Ni2ZnNb2O8 (C2/c)

The starting structure is that of Zn3Ta2O8 (C2/c), with the Zn on one of its sites replaced by Ni, and Ta replaced by Nb.

VASP relaxed the atoms and the lattice in PBE+U, with PBE PAW potentials (O, Ni_pv, Zn, Nb_pv), a 520 eV cutoff, Gaussian smearing of 0.05 eV, U = 6.2 eV on Ni d and 4×4×3 k-points along the computed cell's own vectors. r2SCAN was run once at that geometry, with no U, from the same starting spins. The spins are collinear and spin–orbit coupling is left out, so no moment has an orbital part. An atom's moment is the part within a sphere round it, so the atoms' moments needn't add up to the cell's. In a test, such moments on V to Ni lay typically 0.2 to 0.4 μB from measured ordered moments. In a test, a search of spin orders like the one below ended with antiparallel spins for three in four known antiferromagnets, and with parallel ones for seven in eight ferromagnets.

Computing times, on virtual CPUs of a shared server
Method | k-points | Work | Runs | Total CPU time
PBE+U (VASP) | 4×4×3 | 1 cell of 26 atoms, relaxed | 6 | 3.9 h
r2SCAN (VASP) | 4×4×3 | 1 cell of 26 atoms, fixed geometry | 1 | 70 min
A total includes any relaxation, mostly from another method's geometry, and further runs for band edges, spin states, other properties or references, whose cells and meshes can differ.

The atoms moved far, or the cell changed much in shape, as it relaxed. So its bonds may not be those of the starting structure. The PBE+U formation energy is against the pure elements, each relaxed by the same method but with no U on Ni. It includes the fitted corrections of Wang et al. (2021) that the Materials Project uses: −0.687 eV for each O and −2.541 eV for each Ni. In a test on known compounds, such values lay typically 0.05 eV per atom from measured enthalpies, and over 0.18 in one case of ten. It doesn't show whether the crystal is stable against other compounds.

The crystal is monoclinic (C2/c). Its 26-atom cell in extended XYZ format, in Å:
26
Lattice="4.8283 -3.3483 0.4241 4.8283 3.3483 0.4241 -3.7295 0 8.8365" pbc="T T T"
O 2.359 -0.697 1.261
O 5.433 -0.697 4.005
O 3.568 0.697 8.424
O 0.494 0.697 5.679
O 0.936 -0.557 8.097
O 3.127 -0.557 6.006
O 4.991 0.557 1.587
O 2.8 0.557 3.679
O 5.788 0.969 6.467
O -1.726 0.969 7.636
O 2.93 -2.321 4.003
O 4.862 -2.321 1.263
O 2.997 2.321 5.681
O 1.065 2.321 8.421
O 7.653 -0.969 2.049
O 0.139 -0.969 3.217
Ni 4.324 0.731 5.019
Ni -0.262 0.731 9.084
Ni 1.603 -0.731 4.666
Ni 6.189 -0.731 0.601
Zn 2.031 1.026 7.051
Zn 3.896 -1.026 2.633
Nb 0.571 -2.472 7.927
Nb 3.491 -2.472 6.176
Nb 5.356 2.472 1.757
Nb 2.436 2.472 3.509

Spin moments in μB, in the same order of atoms:
PBE+U: 0.01 0.01 −0.01 −0.01 −0.01 −0.01 0.01 0.01 0.00 0.00 −0.02 −0.02 0.02 0.02 0.00 0.00 1.77 1.77 −1.77 −1.77 0.00 0.00 0.00 0.00 0.00 0.00
r2SCAN: 0.02 0.02 −0.02 −0.02 −0.01 −0.01 0.01 0.01 0.00 0.00 −0.04 −0.04 0.04 0.04 0.00 0.00 1.65 1.65 −1.65 −1.65 0.00 0.00 0.01 0.01 −0.01 −0.01

Property | Method and value
Net spin moment of the 26-atom cell | PBE+U gives 0.00 μB, r2SCAN gives 0.00 μB
Formation energy | PBE+U gives −2.262 eV/atom
Volume | PBE+U gives 11.40 Å³ per atom

In PBE+U the state given has antiparallel spins that cancel, and a gap at the computed k-points. Its spins started with sizes of 3 μB on Ni. The crystal was first relaxed from a start with parallel spins, and two other patterns of signs were then tried at that geometry. The lower lay 2 meV per atom of Ni below the first state, so it was relaxed in its turn and is the one given. The first had parallel spins, with a net moment of 8.00 μB for this cell. So small a difference leaves the true order open. The relaxation kept the symmetry of the atoms and their starting spins. Any distortions of under 0.02 Å were then averaged out.